Computed properties of Ag5Sn2 (P4/mmm)

This crystal was modelled from Pt5Sn2 (P4/mmm) by replacing Pt by Ag.

How was it computed?
The geometry is from r2SCAN (our DFT code, 500 eV cutoff) under symmetry constraints. Values from PBEsol (our DFT code) and the machine-learned potential MACE-MPA-0 follow a separate relaxation.

Computing times, on virtual CPUs of a shared AMD EPYC server
Method | k-points | One run
r2SCAN (our DFT code) | 10×10×5 | 79 s on 1 CPU
r2SCAN (GPAW) | 10×10×5 | not given
PBEsol (our DFT code) | 10×10×5 | 53 s on 1 CPU
OFR2 (VASP) | 10×10×5 | not given
HSE06 (our DFT code) | 8×8×4 | 69 s on 6 CPUs
MACE-MPA-0 | n/a | under 1 s on 1 CPU
One run is the wall time to compute the 7-atom cell from scratch, at fixed geometry with those k-points, plus any analysis of its bands, orbitals and charges, which differs between methods.

The density of states is a broadened average over interpolated bands, and can be 20% or more from the value at the Fermi level itself.

Where are the atoms?
The crystal is tetragonal (P4/mmm). Its primitive cell in extended XYZ format, in Å:
7
Lattice="4.2657 0 0 0 4.2657 0 0 0 7.8641" pbc="T T T"
Sn 0 0 3.932
Sn 2.133 2.133 0
Ag 0 0 0
Ag 0 2.133 2.056
Ag 0 2.133 5.808
Ag 2.133 0 2.056
Ag 2.133 0 5.808

What does the calculation predict?
Property | r2SCAN | PBEsol | MACE-MPA-0
Formation energy (eV/atom) | 0.102 | 0.043 | 0.047
Volume per atom (Å³) | 20.44 | 19.75 | 21.23
Bulk modulus (GPa) | n/a | 87 | 58
Density of states at E_F (states/eV per atom) | 0.31 | 0.32 | n/a
Highest phonon at Γ (cm⁻¹) | n/a | 160 | 139

It has no band gap in r2SCAN. It has none in HSE06 either.

What is known of its stability?
At 0 K, PBEsol finds an imaginary vibration in a supercell of 126 atoms, which may only come from too few k-points. In r2SCAN it is unstable against its elements.